Relaxed structures: FeCoPtPd

In FeCoPtPd, every Fe atom was replaced by Cu or Ru. Each began in the structure of FeCoPtPd, and the atoms and the lattice relaxed within its symmetry.

RuCoPtPd (Pmmm), spin-polarized, relaxed in PBEsol (VASP) (doubtful):
{"group": "Pmmm", "cell": {"a": 3.744, "b": 3.747, "c": 3.824}, "sites": [["Co", "1f", 0.5, 0.5, 0], ["Pd", "1g", 0, 0.5, 0.5], ["Pt", "1d", 0.5, 0, 0.5], ["Ru", "1a", 0, 0, 0]]}

RuCoPtPd (Pmmm), held on the lattice of FeCoPtPd, spin-polarized, relaxed in PBEsol (VASP):
{"group": "Pmmm", "cell": {"a": 3.703, "b": 3.749, "c": 3.757}, "sites": [["Co", "1g", 0, 0.5, 0.5], ["Pd", "1f", 0.5, 0.5, 0], ["Pt", "1d", 0.5, 0, 0.5], ["Ru", "1a", 0, 0, 0]]}
